Monoclinic Si3GeCSn from first principles

Si3GeCSn was derived from Si3Ge2Sn (Cm; itself made from Si by substitution) by replacing 50% of the Ge by C in an ordered pattern.

Structure relaxed by r2SCAN in the program VASP. Relaxed separately: PBE (VASP) and the machine-learned potential PET-OMat-S.

Computing times, on virtual CPUs of a shared server
Method | k-points | One run
r2SCAN (VASP) | 7×4×7 | not given
r2SCAN (GPAW) | 7×4×7 | 8 min on 8 CPUs
PBE (VASP) | 7×4×7 | not given
rSCAN (GPAW) | 7×4×7 | 9.9 min on 6 CPUs
PET-OMat-S | n/a | under 1 s on 1 CPU
One run is the wall time to compute the 12-atom cell from scratch, at fixed geometry with those k-points, plus any analysis of its bands, orbitals and charges, which differs between methods.

The density of states is a broadened average over interpolated bands, and can be 20% or more from the value at the Fermi level itself. The formation energy's elemental references include diamond-cubic C.

The crystal is monoclinic (Cm). Its primitive cell in POSCAR format:
Si3GeCSn
1.0
0 3.731 0
-1.737 0 7.3484
8.2809 -1.8655 0.0074
Si C Ge Sn
6 2 2 2
Direct
0.7739 0.1017 0.5477
0.0767 0.3196 0.1535
0.486 0.272 0.9721
0.7683 0.6571 0.5367
0.1813 0.5889 0.3626
0.3952 0.9494 0.7904
0.416 0.4427 0.832
0.8333 0.9109 0.6666
0.8499 0.413 0.6998
0.4698 0.7069 0.9395
0.1736 0.109 0.3472
0.076 0.7789 0.1519

Formation energy (eV/atom): r2SCAN gives 0.385, PBE gives 0.381, PET-OMat-S gives 0.362
Volume per atom (Å³): r2SCAN gives 18.92, PBE gives 19.31, PET-OMat-S gives 19.20
Bulk modulus (GPa): PET-OMat-S gives 83
Density of states within 0.4 eV of E_F (states/eV per atom): r2SCAN gives 0.12, PBE gives 0.17

It has no band gap in r2SCAN. With 10×5×10 k-points in place of 7×4×7, r2SCAN gives a density of states within 0.4 eV of E_F of 0.14 states/eV per atom.

At 0 K, PET-OMat-S finds no imaginary vibration in a supercell of 24 atoms. In r2SCAN it is unstable against its elements.